Relaxed structures: SbAlTe3

In SbAlTe3, one Sb atom in 6 was replaced by Sn, Hf or Bi. All runs used one cell of 30 atoms, in which the atoms and the lattice relaxed.

SbAlTe3 (P-1), relaxed in PBEsol (VASP):
{"group": "P-1", "cell": {"a": 4.037, "b": 8.04, "c": 10.728, "alpha": 89.75, "beta": 89.98, "gamma": 90.0}, "sites": [["Al", "2i", 0.2498, 0.9533, 0.6189], ["Sb", "2i", 0.2512, 0.7091, 0.0705], ["Te", "2i", 0.2467, 0.0053, 0.8539], ["Te", "2i", 0.2493, 0.5182, 0.8247], ["Te", "2i", 0.2502, 0.2259, 0.473]]}

SbAlTe3 (P-1), relaxed in SG4 (VASP):
{"group": "P-1", "cell": {"a": 4.013, "b": 7.995, "c": 10.682, "alpha": 88.17, "beta": 89.96, "gamma": 89.8}, "sites": [["Al", "2i", 0.2494, 0.0463, 0.3801], ["Sb", "2i", 0.2529, 0.2924, 0.9308], ["Te", "2i", 0.2424, 0.9917, 0.1455], ["Te", "2i", 0.2495, 0.4744, 0.1752], ["Te", "2i", 0.2522, 0.7722, 0.5317]]}

SbAlTe3 (P-1), relaxed in N12-SX (VASP):
{"group": "P-1", "cell": {"a": 4.039, "b": 8.243, "c": 10.946, "alpha": 86.72, "beta": 89.95, "gamma": 88.5}, "sites": [["Al", "2i", 0.2473, 0.0382, 0.6159], ["Sb", "2i", 0.2541, 0.2865, 0.0674], ["Te", "2i", 0.2355, 0.9928, 0.8481], ["Te", "2i", 0.2591, 0.5047, 0.8272], ["Te", "2i", 0.2624, 0.7823, 0.4771]]}

SbAlTe3 (P-1), relaxed in HSE06 (VASP):
{"group": "P-1", "cell": {"a": 4.063, "b": 8.199, "c": 10.971, "alpha": 87.16, "beta": 89.96, "gamma": 88.25}, "sites": [["Al", "2i", 0.2468, 0.0409, 0.6179], ["Sb", "2i", 0.2557, 0.2862, 0.0675], ["Te", "2i", 0.233, 0.9943, 0.8487], ["Te", "2i", 0.2597, 0.5035, 0.8291], ["Te", "2i", 0.2642, 0.7837, 0.4767]]}

Sn substituting for Sb in SbAlTe3 (P-1), 1 in 6, relaxed in r2SCAN (VASP):
30
Lattice="-8.1402 3.9536 -0.1326 8.3029 8.2285 0.0709 0.4408 -3.9989 -10.9517" pbc="T T T"
Sb -1.958 0.978 -10.272
Sb -1.802 5.052 -10.278
Sb 6.303 5.194 -10.177
Te 0.427 -1.047 -9.313
Te 0.45 3.013 -9.316
Te 0.503 7.067 -9.341
Te -3.686 3.084 -9.158
Te -3.705 -0.997 -9.04
Te 4.521 3.149 -9.04
Al 0.665 -0.986 -6.778
Al 0.703 3.081 -6.78
Al 0.762 7.128 -6.804
Te 2.174 9.146 -5.761
Te 2.06 1.035 -5.715
Te 2.117 5.089 -5.727
Te -1.565 -0.945 -5.276
Te -1.525 3.123 -5.284
Te -1.465 7.175 -5.304
Al -0.057 9.195 -4.262
Al -0.172 1.074 -4.217
Al -0.113 5.133 -4.23
Te -3.87 5.045 -1.966
Te 4.273 5.094 -1.86
Te 4.395 9.115 -1.872
Te 0.067 1.104 -1.685
Te 0.157 5.166 -1.696
Te 0.215 9.213 -1.727
Sn -5.805 3.002 -0.807
Sb 2.541 7.172 -0.768
Sb 2.439 3.098 -0.748

Sn substituting for Sb in SbAlTe3 (P-1), 1 in 6, relaxed in PBEsol (VASP):
30
Lattice="-7.8981 3.8877 -0.3299 8.0963 8.1801 0.3509 0.1117 -4.029 -10.7318" pbc="T T T"
Sb -2.179 0.883 -10.101
Sb -2.057 4.93 -10.102
Sb 5.86 5.087 -9.759
Te 0.122 -1.128 -9.168
Te 0.172 2.89 -9.153
Te 0.236 6.922 -9.145
Te -3.982 2.965 -9.02
Te -4.009 -1.07 -8.924
Te 3.982 3.076 -8.68
Al 0.484 -1.014 -6.636
Al 0.538 3.015 -6.621
Al 0.601 7.028 -6.615
Te 1.911 0.975 -5.579
Te 1.981 4.993 -5.571
Te 2.048 9.01 -5.57
Te -1.766 -0.962 -5.158
Te -1.709 3.068 -5.139
Te -1.639 7.081 -5.123
Al -0.342 1.023 -4.093
Al -0.265 5.044 -4.081
Al -0.2 9.069 -4.082
Te -3.612 4.988 -2.049
Te 4.288 5.073 -1.701
Te 4.42 9.051 -1.7
Te 0.057 1.103 -1.571
Te 0.156 5.131 -1.558
Te 0.218 9.167 -1.56
Sn -5.555 2.967 -0.934
Sb 2.4 3.084 -0.64
Sb 2.488 7.133 -0.631

Sn substituting for Sb in SbAlTe3 (P-1), 1 in 6, relaxed in SG4 (VASP):
30
Lattice="-7.8052 3.8092 -0.4023 8.0768 8.1755 0.4989 -0.047 -4.0647 -10.711" pbc="T T T"
Sb -2.28 0.774 -10.091
Sb -2.14 4.798 -10.07
Sb 5.708 5.004 -9.629
Te -0.014 -1.233 -9.138
Te 0.062 2.76 -9.096
Te 0.151 6.768 -9.065
Te -4.093 2.851 -9.016
Te -4.151 -1.156 -8.945
Te 3.797 3.015 -8.578
Al 0.404 -1.04 -6.618
Al 0.482 2.961 -6.576
Al 0.57 6.945 -6.548
Te 1.854 0.917 -5.555
Te 1.948 4.908 -5.519
Te 2.041 8.896 -5.496
Te -1.838 -0.97 -5.141
Te -1.757 3.033 -5.092
Te -1.661 7.019 -5.052
Al -0.392 0.984 -4.067
Al -0.291 4.978 -4.027
Al -0.199 8.975 -4.008
Te -3.514 4.931 -2.054
Te 0.056 1.139 -1.554
Te 4.312 5.072 -1.606
Te 4.467 9.02 -1.583
Te 0.179 5.139 -1.513
Te 0.264 9.153 -1.496
Sn -5.488 2.935 -0.971
Sb 2.393 3.099 -0.574
Sb 2.498 7.122 -0.538

Sn substituting for Sb in SbAlTe3 (P-1), 1 in 6, relaxed in HSE06 (VASP):
30
Lattice="-8.3359 4.1628 -0.1198 8.1437 7.9265 0.1101 0.5561 -4.0295 -10.9278" pbc="T T T"
Sb -2.035 1.044 -10.282
Sb -1.921 5.084 -10.258
Sb 6.182 4.993 -10.161
Te 0.431 -0.954 -9.314
Te 0.342 3.08 -9.289
Te 0.261 7.115 -9.292
Te -3.753 3.08 -9.121
Te -3.678 -0.982 -9.03
Te 4.533 2.877 -9.007
Al 0.665 -0.995 -6.782
Al 0.582 3.048 -6.754
Al 0.531 7.05 -6.755
Te -6.259 1.173 -5.832
Te 2.009 1.051 -5.717
Te 1.949 5.072 -5.689
Te -1.61 2.994 -5.224
Te -1.67 7.011 -5.238
Te 6.613 6.889 -5.132
Al -0.184 1 -4.18
Al -0.253 5.028 -4.161
Al -0.317 9.058 -4.198
Te -4.084 5.214 -1.927
Te 4.127 4.999 -1.822
Te 4.124 8.978 -1.824
Te -0.038 8.963 -1.669
Te 0.073 0.993 -1.647
Te 0.022 4.985 -1.628
Sn -5.984 3.098 -0.773
Sb 2.409 2.963 -0.674
Sb 2.391 6.988 -0.685

Hf substituting for Sb in SbAlTe3 (P-1), 1 in 6, relaxed in r2SCAN (VASP):
30
Lattice="-8.1473 4.0492 0.0147 8.2455 8.2817 -0.0433 0.6365 -4.0793 -10.8556" pbc="T T T"
Sb 6.264 5.202 -10.096
Sb -1.806 5.097 -9.956
Sb -1.83 1.04 -9.916
Te 0.685 7.233 -9.407
Te 0.496 2.956 -9.254
Te 0.426 -1.032 -9.192
Te -3.849 -1.043 -9.004
Te -3.614 3.128 -8.886
Te 4.629 3.132 -8.932
Al 1.068 7.242 -6.853
Al 0.854 -0.979 -6.705
Al 0.839 3.055 -6.736
Te 2.299 5.113 -5.784
Te -5.856 1.015 -5.701
Te 2.253 1.052 -5.649
Te -1.188 7.286 -5.371
Te -1.351 -0.984 -5.172
Te -1.343 3.099 -5.175
Al 0.08 5.19 -4.29
Al 0.172 9.3 -4.238
Al 0.043 1.049 -4.141
Te 4.252 5.11 -1.869
Te 4.083 9.455 -1.801
Te -4.15 4.903 -1.704
Te 0.14 5.193 -1.749
Te 0.287 9.378 -1.67
Te 0.183 0.959 -1.58
Sb 2.344 7.144 -0.958
Sb 2.356 3.153 -0.834
Hf -5.993 3.047 -0.598

Hf substituting for Sb in SbAlTe3 (P-1), 1 in 6, relaxed in PBEsol (VASP):
30
Lattice="-7.896 3.9903 -0.0821 8.0222 8.2243 0.0936 0.4621 -4.0728 -10.6265" pbc="T T T"
Sb -1.939 0.979 -9.787
Sb -1.844 4.998 -9.758
Sb 6.013 5.124 -9.816
Te 0.511 7.13 -9.171
Te 0.316 -1.072 -9.062
Te 0.393 2.873 -9.103
Te -3.931 -1.07 -8.838
Te -3.714 3.048 -8.716
Te 4.275 3.09 -8.679
Al 0.773 -0.989 -6.564
Al 0.763 3.026 -6.58
Al 1 7.164 -6.628
Te -5.674 0.974 -5.632
Te 2.239 5.04 -5.58
Te 2.188 1.024 -5.508
Te -1.296 7.215 -5.213
Te -1.465 -0.986 -5.075
Te -1.462 3.068 -5.076
Al -0.058 1.035 -4.051
Al -0.02 5.12 -4.141
Al 0.096 9.2 -4.08
Te -3.96 4.827 -1.792
Te 4.228 5.061 -1.799
Te 4.035 9.384 -1.77
Te 0.093 5.143 -1.594
Te 0.143 0.963 -1.488
Te 0.255 9.295 -1.51
Sb 2.347 7.106 -0.862
Sb 2.297 3.131 -0.777
Hf -5.796 3 -0.67

Hf substituting for Sb in SbAlTe3 (P-1), 1 in 6, relaxed in SG4 (VASP):
30
Lattice="-7.8046 3.8777 -0.1251 8.0543 8.2447 0.196 0.3342 -4.0871 -10.5971" pbc="T T T"
Sb -1.991 0.861 -9.775
Sb -1.871 4.85 -9.719
Sb 5.927 5.055 -9.723
Te 0.484 6.967 -9.086
Te 0.222 -1.193 -9.023
Te 0.348 2.734 -9.047
Te -4.022 -1.138 -8.834
Te -3.766 2.929 -8.678
Te 4.156 3.059 -8.603
Al 1.032 7.117 -6.561
Al 0.736 -0.974 -6.543
Al 0.75 3.007 -6.537
Te -5.632 0.866 -5.663
Te 2.18 1.005 -5.481
Te 2.261 4.982 -5.531
Te -1.5 -0.939 -5.058
Te -1.257 7.196 -5.144
Te -1.469 3.083 -5.034
Al 0.011 5.094 -4.095
Al -0.062 1.046 -4.032
Al 0.175 9.146 -4.02
Te -3.877 4.72 -1.797
Te 4.258 5.022 -1.723
Te 4.106 9.305 -1.708
Te 0.132 0.997 -1.471
Te 0.121 5.127 -1.548
Te 0.317 9.259 -1.451
Sb 2.379 7.074 -0.806
Hf -5.74 2.906 -0.701
Sb 2.301 3.121 -0.698

Hf substituting for Sb in SbAlTe3 (P-1), 1 in 6, relaxed in HSE06 (VASP):
30
Lattice="-8.2712 4.2656 -0.0552 8.0162 8.0113 -0.0034 0.6744 -4.0535 -10.7967" pbc="T T T"
Sb 5.975 5.129 -10.073
Sb -2.078 5.28 -10.045
Sb -1.837 1.166 -9.921
Te 0.43 7.349 -9.373
Te 0.385 -0.881 -9.172
Te 0.306 3.137 -9.225
Te -3.878 -0.933 -9.007
Te -3.732 3.193 -8.97
Te 4.49 2.993 -8.859
Al 0.846 7.184 -6.843
Al 0.834 -0.981 -6.691
Al 0.728 3.023 -6.716
Te 2.129 5.109 -5.757
Te -5.936 1.286 -5.749
Te 2.195 1.071 -5.641
Te -1.401 7.148 -5.357
Te -1.427 2.983 -5.135
Te 6.683 6.928 -5.132
Al -0.079 5.118 -4.255
Al -0.11 9.198 -4.232
Al 0.016 0.98 -4.11
Te -4.333 5.082 -1.756
Te 4.034 5.089 -1.809
Te 3.757 9.357 -1.775
Te -0.017 5.051 -1.712
Te -0.006 9.223 -1.661
Te 0.126 0.831 -1.551
Sb 2.038 7.033 -0.884
Sb 2.271 3.001 -0.786
Hf -6.118 3.203 -0.631

Bi substituting for Sb in SbAlTe3 (P-1), 1 in 6, relaxed in r2SCAN (VASP):
30
Lattice="-8.25 4.1348 -0.0484 8.1991 8.1687 0.0529 0.5969 -4.1062 -10.9811" pbc="T T T"
Sb -1.851 1.047 -10.226
Sb -1.863 5.133 -10.199
Sb 6.324 5.108 -10.175
Te 0.442 -1.002 -9.316
Te 0.424 3.098 -9.303
Te 0.41 7.197 -9.312
Te -3.638 -1.01 -9.069
Te -3.656 3.085 -9.084
Te 4.578 3.032 -9.025
Al 0.722 -1.021 -6.793
Al 0.703 3.076 -6.775
Al 0.726 7.173 -6.783
Te -6.122 1.075 -5.801
Te 2.095 1.031 -5.74
Te 2.095 5.124 -5.738
Te -1.483 -1.04 -5.256
Te -1.498 7.162 -5.279
Te -1.502 3.067 -5.247
Al -0.115 1.017 -4.221
Al -0.12 5.122 -4.218
Al -0.137 9.22 -4.234
Te -4.028 5.206 -1.909
Te 4.188 9.162 -1.85
Te 4.188 5.118 -1.842
Te 0.095 1.05 -1.684
Te 0.119 5.102 -1.686
Te 0.069 9.151 -1.697
Bi -5.944 3.096 -0.769
Sb 2.397 3.07 -0.736
Sb 2.371 7.139 -0.736

Bi substituting for Sb in SbAlTe3 (P-1), 1 in 6, relaxed in PBEsol (VASP):
30
Lattice="-8.0543 4.0583 -0.2725 8.0489 8.1056 0.2808 0.2669 -4.0621 -10.7294" pbc="T T T"
Sb -2.094 1.025 -10.065
Sb -2.103 5.063 -10.037
Sb 5.934 5.067 -9.783
Te 0.173 -0.993 -9.169
Te 0.173 3.062 -9.155
Te 0.149 7.116 -9.145
Te -3.935 -1.008 -8.96
Te -3.958 3.038 -8.982
Te 4.093 3.026 -8.707
Al 0.54 -1.015 -6.642
Al 0.533 3.041 -6.625
Al 0.555 7.091 -6.619
Te -6.092 1.022 -5.886
Te 1.948 1.011 -5.609
Te 1.953 5.06 -5.593
Te -1.692 3.037 -5.118
Te -1.679 7.089 -5.129
Te 6.365 7.082 -4.849
Al -0.28 1.006 -4.107
Al -0.278 5.062 -4.089
Al -0.272 9.117 -4.104
Te -3.804 5.124 -2.016
Te 4.223 5.062 -1.72
Te 4.241 9.064 -1.737
Te 0.065 1.04 -1.574
Te 0.092 5.04 -1.559
Te 0.064 9.047 -1.571
Bi -5.74 3.037 -0.942
Sb 2.375 3.042 -0.661
Sb 2.373 7.072 -0.662

Bi substituting for Sb in SbAlTe3 (P-1), 1 in 6, relaxed in SG4 (VASP):
30
Lattice="-8.0158 4.1097 -0.4313 7.9108 8.0073 0.4062 0.0981 -4.0222 -10.6958" pbc="T T T"
Sb -2.278 1.092 -10.131
Sb -2.319 5.114 -10.118
Sb 5.641 5.052 -9.71
Te -0.028 -0.904 -9.148
Te -4.175 3.076 -9.057
Te -0.061 3.141 -9.143
Te -0.131 7.178 -9.134
Te -4.116 -0.95 -9.018
Te 3.801 2.998 -8.634
Al 0.422 -0.998 -6.637
Al 0.378 3.046 -6.627
Al 0.368 7.077 -6.628
Te -6.132 1.116 -6.062
Te 1.835 1.039 -5.642
Te 1.807 5.071 -5.631
Te -1.812 3.014 -5.074
Te -1.834 7.05 -5.095
Te 6.139 6.977 -4.678
Al -0.358 1.004 -4.096
Al -0.391 5.048 -4.083
Al -0.419 9.089 -4.115
Te -3.781 5.144 -2.09
Te 4.158 9.006 -1.677
Te 0.065 0.979 -1.576
Te 0.063 4.96 -1.569
Te 4.171 5.018 -1.647
Te -0.005 8.948 -1.596
Bi -5.723 3.047 -1.018
Sb 2.323 2.987 -0.584
Sb 2.291 7.001 -0.595
